Relaxed structures: Sr2HfSnO6

A uniaxial stress strained Sr2HfSnO6 along [110]. Positive strain is tensile. The atoms and the rest of the lattice relaxed, so that the only stress is the imposed one.

Sr2HfSnO6 (I4/m), unstable to distortion according to a learned potential, relaxed in PBE (VASP):
{"group": "I4/m", "cell": {"a": 5.769, "c": 8.304}, "sites": [["Hf", "2b", 0, 0, 0.5], ["O", "4e", 0, 0, 0.2505], ["O", "8h", 0.1988, 0.3006, 0.5], ["Sn", "2a", 0, 0, 0], ["Sr", "4d", 0, 0.5, 0.25]]}

Sr2HfSnO6 (I4/m), -1% uniaxial strain along [110], relaxed in PBE (VASP):
{"group": "C2/m", "cell": {"a": 8.077, "b": 8.325, "c": 5.745, "beta": 134.66}, "sites": [["Hf", "2b", 0, 0.5, 0], ["O", "4g", 0, 0.2507, 0], ["O", "4i", 0.1972, 0, 0.8945], ["O", "4i", 0.1978, 0.5, 0.499], ["Sn", "2a", 0, 0, 0], ["Sr", "4h", 0, 0.2495, 0.5]]}

Sr2HfSnO6 (I4/m), -2% uniaxial strain along [110], relaxed in PBE (VASP):
{"group": "C2/m", "cell": {"a": 7.996, "b": 8.347, "c": 5.72, "beta": 134.32}, "sites": [["Hf", "2b", 0, 0.5, 0], ["O", "4g", 0, 0.2508, 0], ["O", "4i", 0.1948, 0, 0.8905], ["O", "4i", 0.1968, 0.5, 0.4986], ["Sn", "2a", 0, 0, 0], ["Sr", "4h", 0, 0.249, 0.5]]}

Sr2HfSnO6 (I4/m), -3% uniaxial strain along [110], relaxed in PBE (VASP):
{"group": "C2/m", "cell": {"a": 7.914, "b": 8.37, "c": 5.696, "beta": 133.97}, "sites": [["Hf", "2b", 0, 0.5, 0], ["O", "4g", 0, 0.2509, 0], ["O", "4i", 0.1922, 0, 0.8859], ["O", "4i", 0.1956, 0.5, 0.4982], ["Sn", "2a", 0, 0, 0], ["Sr", "4h", 0, 0.2485, 0.5]]}

Sr2HfSnO6 (I4/m), -3% uniaxial strain along [110], other dimensions held, relaxed in PBE (VASP):
{"group": "C2/m", "cell": {"a": 7.914, "b": 8.304, "c": 5.683, "beta": 134.13}, "sites": [["Hf", "2b", 0, 0.5, 0], ["O", "4g", 0, 0.2507, 0], ["O", "4i", 0.1937, 0.5, 0.8859], ["O", "4i", 0.1969, 0, 0.5015], ["Sn", "2a", 0, 0, 0], ["Sr", "4h", 0, 0.2513, 0.5]]}
